Relaxed structures: CaRh2O4

The amount of F in CaRh2O4 was varied, by putting it in place of one O atom in cells of 28 and 14 atoms. In each cell the atoms and the lattice relaxed.

F substituting for O in CaRh2O4 (Fd-3m), 6.25% F, spin-polarized, relaxed in PBE (Quantum ESPRESSO):
28
Lattice="-4.3653 0 4.3653 -4.4343 -0.0113 -4.4343 -0.0118 -9.2417 -0.0118" pbc="T T T"
Ca -4.317 -4.603 -4.317
O -5.258 -8.339 -3.366
Rh -3.206 -8.126 -3.206
O -3.188 -6.119 -3.188
F -2.947 -1.022 -2.947
Ca -1.843 -2.561 -1.843
O -5.748 -1.511 -1.383
Rh -5.667 -3.545 -1.302
Rh -3.345 -5.769 -1.157
O -1.242 -5.837 -1.242
O -3.628 -3.713 -1.154
O -3.061 -7.824 -1.148
O -5.441 -5.67 -1.075
Rh -1.01 -7.972 -1.01
O -7.731 -8.339 -0.893
O -0.943 -0.741 -0.943
Ca -4.564 -0.019 -0.199
O -5.519 -3.713 0.737
O -3.504 -5.453 0.862
Rh -3.449 -3.404 0.916
Rh -5.522 -5.769 1.021
O -1.401 -3.23 1.03
Rh -1.131 -1.143 1.019
O -3.285 -1.326 1.08
O -5.513 -7.824 1.305
Ca -2.314 -6.962 2.052
O -3.335 -3.23 2.965
Rh -3.346 -1.143 3.234

F substituting for O in CaRh2O4 (Fd-3m), 12.5% F, spin-polarized, relaxed in PBE (Quantum ESPRESSO):
14
Lattice="0.0127 4.4901 4.5377 4.5339 0.017 4.5339 4.5377 4.4901 0.0127" pbc="T T T"
Rh 1.079 1.186 1.106
Rh 3.36 3.407 1.162
O 3.217 3.235 3.243
O 5.824 5.85 3.178
Rh 3.363 1.157 3.39
Rh 1.135 3.407 3.387
Ca 4.53 4.626 4.557
O 8.124 5.469 5.468
F 5.471 7.331 5.498
O 3.151 5.85 5.85
O 5.929 3.69 5.956
Ca 6.919 6.593 6.946
O 8.121 8.065 8.147
O 5.442 5.469 8.151
